Monoclinic KBeMnF6 from first principles

The starting structure is that of KBeTmF6 (P21/m), with Tm replaced by Mn.

Method
VASP relaxed the atoms and the lattice in PBE+U, with PBE PAW potentials (Be, F, K_sv, Mn_pv), a 520 eV cutoff, Gaussian smearing of 0.05 eV, U = 3.9 eV on Mn d and 4×4×4 k-points along the computed cell's own vectors. r2SCAN was run once at that geometry, with no U, from the same starting spins. The spins are collinear and spin–orbit coupling is left out, so no moment has an orbital part. An atom's moment is the part within a sphere round it, so the atoms' moments needn't add up to the cell's. In a test, such moments on V to Ni lay typically 0.2 to 0.4 μB from measured ordered moments. In a test, a search of spin orders like the one below ended with antiparallel spins for three in four known antiferromagnets, and with parallel ones for seven in eight ferromagnets.

Computing times, on virtual CPUs of a shared Intel Xeon server
Method | k-points | Work | Runs | Total CPU time
PBE+U (VASP) | 4×4×4 | 1 cell of 18 atoms, relaxed | 5 | 1.9 h
r2SCAN (VASP) | 4×4×4 | 1 cell of 18 atoms, fixed geometry | 1 | 63 min
A total includes any relaxation, mostly from another method's geometry, and further runs for band edges, spin states, other properties or references, whose cells and meshes can differ.

A machine-learned potential finds that the relaxed structure, once disturbed, distorts and gains about 14 meV per atom or more. The PBE+U formation energy is against the pure elements, each relaxed by the same method but with no U on Mn. It includes the fitted corrections of Wang et al. (2021) that the Materials Project uses: −0.462 eV for each F and −1.668 eV for each Mn. In a test on known compounds, such values lay typically 0.05 eV per atom from measured enthalpies, and over 0.18 in one case of ten. It doesn't show whether the crystal is stable against other compounds.

Structure
The crystal is monoclinic (P21/m). Its 18-atom cell in JSON:
{"lattice_angstrom": [[7.0784, 0.0, -0.0829], [0.0, 5.3896, 0.0], [-3.1362, 0.0, 6.2599]], "species": ["Be", "Be", "F", "F", "F", "F", "F", "F", "F", "F", "F", "F", "F", "F", "K", "K", "Mn", "Mn"], "fractional": [[0.2706, 0.75, 0.4946], [0.7294, 0.25, 0.5054], [0.2519, 0.5063, 0.6223], [0.7481, 0.4937, 0.3777], [0.7481, 0.0063, 0.3777], [0.2519, 0.9937, 0.6223], [0.4875, 0.75, 0.493], [0.5125, 0.25, 0.507], [0.3449, 0.5102, 0.0642], [0.6551, 0.4898, 0.9358], [0.6551, 0.0102, 0.9358], [0.3449, 0.9898, 0.0642], [0.0872, 0.75, 0.2692], [0.9128, 0.25, 0.7308], [0.9518, 0.75, 0.8125], [0.0482, 0.25, 0.1875], [0.5401, 0.75, 0.2178], [0.4599, 0.25, 0.7822]]}

Spin moments in μB, in the same order of atoms:
PBE+U: 0.00 0.00 0.00 0.00 0.00 0.00 0.04 −0.04 −0.01 0.01 0.01 −0.01 0.00 0.00 0.00 0.00 3.85 −3.85
r2SCAN: 0.00 0.00 0.00 0.00 0.00 0.00 0.06 −0.06 0.01 −0.01 −0.01 0.01 0.00 0.00 0.00 0.00 3.76 −3.76

Results
Net spin moment of the 18-atom cell: PBE+U gives 0.00 μB, r2SCAN gives 0.00 μB
Formation energy: PBE+U gives −3.100 eV/atom
Volume: PBE+U gives 13.19 Å³ per atom

In PBE+U the state given has antiparallel spins that cancel, and a gap at the computed k-points. Its spins started with sizes of 5 μB on Mn. The crystal was first relaxed from a start with parallel spins, and one other pattern of signs was then tried at that geometry. That lay 2 meV per atom of Mn below the first state, so it was relaxed in its turn and is the one given. The first had parallel spins, with a net moment of 8.00 μB for this cell. So small a difference leaves the true order open. The relaxation kept the symmetry of the atoms and their starting spins. Any distortions of under 0.02 Å were then averaged out.